Relaxed structures: VWSi4

In VWSi4, every W atom was replaced by Nb, Mo or Ta. Each began in the structure of VWSi4, and the atoms and the lattice relaxed within its symmetry.

VNbSi4 (C2/m), relaxed in PBEsol (VASP):
{"group": "C2/m", "cell": {"a": 8.593, "b": 3.193, "c": 6.375, "beta": 111.65}, "sites": [["Nb", "2c", 0, 0, 0.5], ["Si", "4i", 0.1647, 0.5, 0.3205], ["Si", "4i", 0.1662, 0.5, 0.8426], ["V", "2a", 0, 0, 0]]}

VMoSi4 (C2/m), relaxed in PBEsol (VASP):
{"group": "C2/m", "cell": {"a": 8.409, "b": 3.157, "c": 6.296, "beta": 111.96}, "sites": [["Mo", "2c", 0, 0, 0.5], ["Si", "4i", 0.1642, 0.5, 0.3268], ["Si", "4i", 0.1658, 0.5, 0.838], ["V", "2a", 0, 0, 0]]}

VTaSi4 (C2/m), relaxed in PBEsol (VASP):
{"group": "C2/m", "cell": {"a": 8.58, "b": 3.189, "c": 6.383, "beta": 111.73}, "sites": [["Si", "4i", 0.1646, 0.5, 0.3199], ["Si", "4i", 0.1662, 0.5, 0.8435], ["Ta", "2c", 0, 0, 0.5], ["V", "2a", 0, 0, 0]]}
